Crystal record: PdNiSi2 (Pmmn)

The starting structure is that of NiSi (Pmmn), with 1/2 of the Ni replaced by Pd in one ordered arrangement.

VASP relaxed the cell in r2SCAN, with PBE PAW potentials (Si, Ni, Pd), a 450 eV cutoff, Gaussian smearing of 0.1 eV. A copy was also relaxed with PBEsol (VASP) and the machine-learned potential PET-OMat-S.

Computing times, on virtual CPUs of a shared AMD EPYC server
Method | k-points | One run
r2SCAN (VASP) | 12×12×4 | 2.9 min on 8 CPUs
PBEsol (VASP) | 12×12×4 | 3.1 min on 2 CPUs
PET-OMat-S | n/a | under 1 s on 1 CPU
One run is the wall time to compute the 8-atom cell from scratch, at fixed geometry with those k-points, plus any analysis of its bands, orbitals and charges, which differs between methods.

The relaxed crystal lies within 0.1 Å of the higher symmetry P4/nmm. In a test of crystals so near a higher symmetry, about one in twenty had stopped over 1 meV per atom short of its minimum. The properties listed below are for a state with no moment on Ni. The density of states is a broadened average over interpolated bands, and can be 20% or more from the value at the Fermi level itself.

{"space_group": "Pmmn (No. 59, origin choice 1)", "abc_angstrom": [3.241, 3.282, 9.676], "angles": [90, 90, 90], "sites": [["Si", "2a", 0, 0, 0.5823], ["Si", "2a", 0, 0, 0.0724], ["Ni", "2a", 0, 0, 0.8374], ["Pd", "2a", 0, 0, 0.324]]}

At 0 K, PBEsol finds no imaginary vibration at the zone centre.

Property | r2SCAN | PBEsol | PET-OMat-S
Formation energy (eV/atom) | −0.387 | −0.530 | −0.432
Volume per atom (Å³) | 12.87 | 12.72 | 13.07
Bulk modulus (GPa) | n/a | 176 | 159
Density of states at E_F (states/eV per atom) | 0.25 | 0.27 | n/a
Highest phonon at Γ (cm⁻¹) | n/a | 418 | 398

It has no band gap in r2SCAN.